Computed properties of CeAg3Sb2 (P-3m1)

CeAg3Sb2 was built from LaAg3Sb2 (P-3m1) by replacing La by Ce.

The geometry is from PBEsol (VASP, 500 eV cutoff) under symmetry constraints. Values from the machine-learned potential SevenNet-0 and r2SCAN (VASP) follow a separate relaxation.

Computing times, on virtual CPUs of a shared Intel Xeon server
Method | k-points | One run
PBEsol (VASP) | 9×9×5 | 5.1 min on 2 CPUs
r2SCAN (VASP) | 9×9×5 | 4.3 min on 4 CPUs
mTASK (VASP) | 9×9×5 | 5.4 min on 2 CPUs
B3LYP (VASP) | 5×5×3 | 20 min on 16 CPUs
HSE06 (VASP) | 8×8×6 | 78 min on 16 CPUs
SevenNet-0 | n/a | under 1 s on 1 CPU
One run is the wall time to compute the 6-atom cell from scratch, at fixed geometry with those k-points, plus any analysis of its bands, orbitals and charges, which differs between methods. HSE06 (VASP) takes its exact exchange from every second k-point along each axis.

PBEsol: Without U the 4f levels lie too near the Fermi level. r2SCAN: Without U the 4f levels lie too near the Fermi level. The spins were started parallel, and another order may lie lower.

{"space_group": "P-3m1 (No. 164)", "abc_angstrom": [4.602, 4.602, 7.224], "angles": [90, 90, 120], "sites": [["Ag", "1b", 0, 0, 0.5], ["Ag", "2d", 0.3333, 0.6667, 0.3445], ["Sb", "2d", 0.6667, 0.3333, 0.2356], ["Ce", "1a", 0, 0, 0]]}

At 0 K, SevenNet-0 finds it unstable against strain.

Property | Method and value
Formation energy (eV/atom) | PBEsol gives −0.332, SevenNet-0 gives −0.338, r2SCAN gives −0.430
Spin moment per atom (μB) | PBEsol gives 0.16, r2SCAN gives 0.17
Volume per atom (Å³) | PBEsol gives 22.09, SevenNet-0 gives 23.41, r2SCAN gives 23.46

It has no band gap in PBEsol. It has none in HSE06 either.